Relaxed structures: Cs3AuO

One point defect at a time was put into Cs3AuO: O vacancy; Cs vacancy; O interstitial. The perfect cell has 30 atoms. Its lattice was held, and the atoms relaxed.

A neutral O vacancy in Cs3AuO (P63/mmc), 30-atom cell, spin-polarized, relaxed in r2SCAN (VASP):
{"group": "R-3", "cell": {"a": 13.62, "c": 21.284}, "sites": [["Au", "18f", 0.0031, 0.3302, 0.4147], ["Cs", "18f", 0.0008, 0.1729, 0.5981], ["Cs", "18f", 0.0011, 0.84, 0.7547], ["Cs", "18f", 0.0051, 0.1626, 0.918], ["O", "3a", 0, 0, 0], ["O", "6c", 0, 0, 0.1662], ["O", "6c", 0, 0, 0.337]]}

A neutral O vacancy in Cs3AuO (P63/mmc), 30-atom cell, spin-polarized, relaxed in PBEsol (VASP):
{"group": "R-3", "cell": {"a": 13.374, "c": 20.955}, "sites": [["Au", "18f", 0.0038, 0.3418, 0.0795], ["Cs", "18f", 0.0013, 0.1752, 0.5977], ["Cs", "18f", 0.0015, 0.8396, 0.7537], ["Cs", "18f", 0.0072, 0.1643, 0.9178], ["O", "3a", 0, 0, 0], ["O", "6c", 0, 0, 0.1665], ["O", "6c", 0, 0, 0.3386]]}

A neutral Cs vacancy in Cs3AuO (P63/mmc), 30-atom cell, spin-polarized, relaxed in r2SCAN (VASP):
{"group": "C2", "cell": {"a": 16.223, "b": 13.62, "c": 10.591, "beta": 103.06}, "sites": [["Au", "2a", 0, 0.5823, 0], ["Au", "2b", 0, 0.7592, 0.5], ["Au", "4c", 0.1757, 0.2459, 0.8575], ["Au", "4c", 0.1789, 0.0783, 0.3217], ["Cs", "2a", 0, 0.0788, 0], ["Cs", "4c", 0.0787, 0.467, 0.6574], ["Cs", "4c", 0.0812, 0.8399, 0.1576], ["Cs", "4c", 0.086, 0.0097, 0.6719], ["Cs", "4c", 0.0873, 0.3313, 0.1753], ["Cs", "4c", 0.1591, 0.7558, 0.8201], ["Cs", "4c", 0.1692, 0.5872, 0.3263], ["Cs", "4c", 0.2467, 0.3356, 0.4973], ["Cs", "4c", 0.2478, 0.9936, 0.9952], ["O", "4c", 0.0821, 0.9201, 0.9109], ["O", "4c", 0.092, 0.4298, 0.4075], ["O", "4c", 0.2499, 0.4176, 0.2559]]}

A neutral Cs vacancy in Cs3AuO (P63/mmc), 30-atom cell, spin-polarized, relaxed in PBEsol (VASP):
{"group": "C2", "cell": {"a": 15.962, "b": 13.374, "c": 10.412, "beta": 103.2}, "sites": [["Au", "2a", 0, 0.5833, 0], ["Au", "2b", 0, 0.7689, 0.5], ["Au", "4c", 0.1778, 0.2448, 0.8617], ["Au", "4c", 0.1813, 0.0778, 0.3187], ["Cs", "2a", 0, 0.0805, 0], ["Cs", "4c", 0.0797, 0.4603, 0.6587], ["Cs", "4c", 0.0823, 0.8403, 0.1587], ["Cs", "4c", 0.0859, 0.0128, 0.6714], ["Cs", "4c", 0.0886, 0.3306, 0.1738], ["Cs", "4c", 0.1576, 0.755, 0.8182], ["Cs", "4c", 0.1673, 0.587, 0.3267], ["Cs", "4c", 0.2486, 0.3357, 0.497], ["Cs", "4c", 0.2488, 0.9944, 0.9968], ["O", "4c", 0.0818, 0.921, 0.9107], ["O", "4c", 0.0921, 0.4271, 0.4072], ["O", "4c", 0.2489, 0.9189, 0.745]]}

A neutral O interstitial in Cs3AuO (P63/mmc), 30-atom cell, relaxed in r2SCAN (VASP):
31
Lattice="7.8636 0 7.0947 -3.9318 6.8101 7.0947 -3.9318 -6.8101 7.0947" pbc="T T T"
O 0.569 -0.332 3.216
O -0.569 0.332 3.879
Cs 1.797 1.147 5.34
Cs -0.088 -2.118 5.359
Cs -2.095 1.247 5.785
O -0.009 0.032 7.203
Cs -1.837 5.563 8.404
Au 0.044 -4.546 8.745
Cs -3.844 -4.692 8.831
Cs 6.067 -1.147 8.849
Au 3.914 2.295 8.762
Cs 1.933 -1.094 8.877
Cs -1.845 -1.149 8.967
Au -3.918 2.226 8.986
Cs 0.093 2.155 9.006
O 0.032 -0.029 10.693
Au -3.946 -2.227 12.299
Cs -6.018 1.15 12.317
Cs 3.839 4.655 12.278
Cs 1.998 -5.716 12.407
Cs -1.902 1.111 12.425
Cs 1.875 1.076 12.45
Au 3.888 -2.264 12.539
Cs -0.004 -2.194 12.453
Au 0.018 4.516 12.521
O 0 0 14.189
Cs -1.875 -1.076 15.929
Cs 0.003 2.194 15.926
Cs 1.902 -1.111 15.954
O -0.032 0.029 17.686
O 0.009 -0.031 21.175

A neutral O interstitial in Cs3AuO (P63/mmc), 30-atom cell, relaxed in PBEsol (VASP):
31
Lattice="7.7212 0 6.985 -3.8606 6.6868 6.985 -3.8606 -6.6868 6.985" pbc="T T T"
O 0.559 -0.329 3.16
O -0.56 0.33 3.825
Cs -0.094 -2.093 5.281
Cs 1.778 1.131 5.262
Cs -2.055 1.242 5.706
O -0.002 0.028 7.1
Cs -1.806 5.445 8.266
Au 0.052 -4.458 8.598
Au 3.827 2.269 8.604
Cs -3.767 -4.593 8.689
Cs 1.909 -1.087 8.744
Cs 5.943 -1.131 8.708
Cs -1.821 -1.132 8.833
Au -3.847 2.176 8.846
Cs 0.109 2.126 8.875
O 0.036 -0.031 10.533
Au -3.874 -2.175 12.11
Cs -5.9 1.131 12.123
Cs 3.752 4.561 12.081
Cs 1.951 -5.6 12.211
Cs -1.875 1.102 12.231
Cs -0.006 -2.168 12.266
Cs 1.858 1.055 12.264
Au 0.034 4.418 12.348
Au 3.809 -2.228 12.357
O 0 0 13.97
Cs -1.858 -1.055 15.676
Cs 1.875 -1.102 15.709
Cs 0.006 2.167 15.674
O -0.036 0.032 17.407
O 0.002 -0.028 20.84
